Relaxed structures: Fe2CoNi4

Films of Fe2CoNi4 with (110) faces were cut to different thicknesses. Each has the bulk's composition, and bare surfaces. Indices refer to the conventional cell of the ordered crystal (I4/mmm). The in-plane lattice was held at the bulk's, and all atoms relaxed.

The (110) surface of Fe2CoNi4 (I4/mmm), 3.5 Å film, spin-polarized, relaxed in r2SCAN:
14
Lattice="3.4927 0 0 -1.7464 12.5412 0 0 0 14.7391" pbc="T T F"
Fe 0 1.824 6.379
Fe 1.746 10.717 6.379
Co 1.746 0 6.572
Ni 1.746 3.527 6.589
Ni 0 5.348 6.607
Ni 1.746 7.193 6.607
Ni 0 9.014 6.589
Ni 0 3.527 8.15
Ni 1.746 5.348 8.132
Ni 0 7.193 8.132
Ni 1.746 9.014 8.15
Co 0 0 8.168
Fe 1.746 1.824 8.36
Fe 0 10.717 8.36

The (110) surface of Fe2CoNi4 (I4/mmm), 3.5 Å film, spin-polarized, relaxed in PBEsol:
14
Lattice="3.4776 0 0 -1.7388 12.2535 0 0 0 14.7391" pbc="T T F"
Co 1.739 0 6.463
Fe 0 1.669 6.482
Fe 1.739 10.585 6.482
Ni 1.739 3.44 6.586
Ni 0 5.231 6.588
Ni 1.739 7.023 6.588
Ni 0 8.813 6.586
Ni 0 3.44 8.153
Ni 1.739 5.231 8.152
Ni 0 7.023 8.152
Ni 1.739 8.813 8.153
Co 0 0 8.277
Fe 1.739 1.669 8.257
Fe 0 10.585 8.257

The (110) surface of Fe2CoNi4 (I4/mmm), 5.2 Å film, spin-polarized, relaxed in r2SCAN:
21
Lattice="3.4927 0 0 -1.7464 12.5412 0 0 0 16.4782" pbc="T T F"
Fe 0 1.932 6.39
Fe 1.746 10.609 6.39
Co 1.746 0 6.537
Ni 1.746 3.639 6.573
Ni 0 5.382 6.558
Ni 1.746 7.159 6.558
Ni 0 8.902 6.573
Co 0 0 8.239
Fe 1.746 1.838 8.239
Ni 0 3.618 8.239
Ni 1.746 5.411 8.239
Ni 0 7.13 8.239
Ni 1.746 8.923 8.239
Fe 0 10.703 8.239
Co 1.746 0 9.941
Ni 1.746 3.639 9.905
Ni 0 5.382 9.92
Ni 1.746 7.159 9.92
Ni 0 8.902 9.905
Fe 0 1.932 10.088
Fe 1.746 10.609 10.088

The (110) surface of Fe2CoNi4 (I4/mmm), 5.2 Å film, spin-polarized, relaxed in PBEsol:
21
Lattice="3.4776 0 0 -1.7388 12.2535 0 0 0 16.4782" pbc="T T F"
Co 1.739 0 6.417
Fe 0 1.711 6.478
Fe 1.739 10.542 6.478
Ni 1.739 3.48 6.578
Ni 0 5.249 6.578
Ni 1.739 7.004 6.578
Ni 0 8.774 6.578
Co 0 0 8.239
Fe 1.739 1.705 8.239
Ni 0 3.476 8.239
Ni 1.739 5.252 8.239
Ni 0 7.002 8.239
Ni 1.739 8.778 8.239
Fe 0 10.548 8.239
Ni 1.739 3.48 9.9
Ni 0 5.249 9.9
Ni 1.739 7.004 9.9
Ni 0 8.774 9.9
Fe 0 1.711 10
Fe 1.739 10.542 10
Co 1.739 0 10.061

The (110) surface of Fe2CoNi4 (I4/mmm), 7.0 Å film, spin-polarized, relaxed in r2SCAN:
28
Lattice="3.4927 0 0 -1.7464 12.5412 0 0 0 18.2173" pbc="T T F"
Fe 0 1.929 6.411
Fe 1.746 10.613 6.411
Co 1.746 0 6.476
Ni 1.746 3.629 6.575
Ni 0 5.38 6.561
Ni 1.746 7.161 6.561
Ni 0 8.912 6.575
Co 0 0 8.159
Fe 1.746 1.814 8.224
Ni 0 3.628 8.232
Ni 1.746 5.403 8.212
Ni 0 7.138 8.212
Ni 1.746 8.913 8.232
Fe 0 10.727 8.224
Fe 0 1.814 9.994
Ni 1.746 3.628 9.986
Ni 0 5.403 10.006
Ni 1.746 7.138 10.006
Ni 0 8.913 9.986
Fe 1.746 10.727 9.994
Co 1.746 0 10.059
Ni 0 3.629 11.642
Ni 1.746 8.912 11.642
Co 0 0 11.741
Ni 1.746 5.38 11.656
Ni 0 7.161 11.656
Fe 1.746 1.929 11.806
Fe 0 10.613 11.806

The (110) surface of Fe2CoNi4 (I4/mmm), 7.0 Å film, spin-polarized, relaxed in PBEsol:
28
Lattice="3.4776 0 0 -1.7388 12.2535 0 0 0 18.2173" pbc="T T F"
Co 1.739 0 6.44
Fe 0 1.725 6.485
Fe 1.739 10.528 6.485
Ni 1.739 3.499 6.589
Ni 0 5.253 6.578
Ni 1.739 7 6.578
Ni 0 8.755 6.589
Co 0 0 8.217
Fe 1.739 1.731 8.238
Ni 0 3.495 8.233
Ni 1.739 5.262 8.233
Ni 0 6.992 8.233
Ni 1.739 8.758 8.233
Fe 0 10.523 8.238
Co 1.739 0 10
Fe 0 1.731 9.979
Ni 1.739 3.495 9.984
Ni 0 5.262 9.984
Ni 1.739 6.992 9.984
Ni 0 8.758 9.984
Fe 1.739 10.523 9.979
Ni 0 3.499 11.629
Ni 1.739 5.253 11.639
Ni 0 7 11.639
Ni 1.739 8.755 11.629
Fe 1.739 1.725 11.732
Fe 0 10.528 11.732
Co 0 0 11.777

The (110) surface of Fe2CoNi4 (I4/mmm), 8.7 Å film, spin-polarized, relaxed in r2SCAN:
35
Lattice="3.4927 0 0 -1.7464 12.5412 0 0 0 19.9564" pbc="T T F"
Fe 0 1.946 6.415
Fe 1.746 10.595 6.415
Co 1.746 0 6.472
Ni 1.746 3.64 6.57
Ni 0 5.384 6.556
Ni 1.746 7.158 6.556
Ni 0 8.901 6.57
Co 0 0 8.143
Fe 1.746 1.832 8.216
Ni 0 3.642 8.246
Ni 1.746 5.407 8.214
Ni 0 7.134 8.214
Ni 1.746 8.899 8.246
Fe 0 10.709 8.216
Co 1.746 0 9.978
Fe 0 1.816 9.978
Ni 1.746 3.645 9.978
Ni 0 5.408 9.978
Ni 1.746 7.133 9.978
Ni 0 8.896 9.978
Fe 1.746 10.725 9.978
Fe 1.746 1.832 11.741
Ni 0 3.642 11.71
Ni 1.746 5.407 11.742
Ni 0 7.134 11.742
Ni 1.746 8.899 11.71
Fe 0 10.709 11.741
Co 0 0 11.813
Ni 1.746 3.64 13.386
Ni 0 5.384 13.4
Ni 1.746 7.158 13.4
Ni 0 8.901 13.386
Co 1.746 0 13.484
Fe 0 1.946 13.541
Fe 1.746 10.595 13.541

The (110) surface of Fe2CoNi4 (I4/mmm), 8.7 Å film, spin-polarized, relaxed in PBEsol:
35
Lattice="3.4776 0 0 -1.7388 12.2535 0 0 0 19.9564" pbc="T T F"
Co 1.739 0 6.413
Fe 0 1.73 6.478
Fe 1.739 10.524 6.478
Ni 1.739 3.501 6.589
Ni 0 5.253 6.576
Ni 1.739 7 6.576
Ni 0 8.752 6.589
Co 0 0 8.202
Fe 1.739 1.73 8.236
Ni 0 3.497 8.242
Ni 1.739 5.261 8.232
Ni 0 6.992 8.232
Ni 1.739 8.756 8.242
Fe 0 10.524 8.236
Co 1.739 0 9.978
Fe 0 1.739 9.978
Ni 1.739 3.515 9.978
Ni 0 5.268 9.978
Ni 1.739 6.985 9.978
Ni 0 8.739 9.978
Fe 1.739 10.514 9.978
Fe 1.739 1.73 11.72
Ni 0 3.497 11.714
Ni 1.739 5.261 11.724
Ni 0 6.992 11.724
Ni 1.739 8.756 11.714
Fe 0 10.524 11.72
Co 0 0 11.755
Ni 1.739 3.501 13.367
Ni 0 5.253 13.381
Ni 1.739 7 13.381
Ni 0 8.752 13.367
Co 1.739 0 13.544
Fe 0 1.73 13.478
Fe 1.739 10.524 13.478
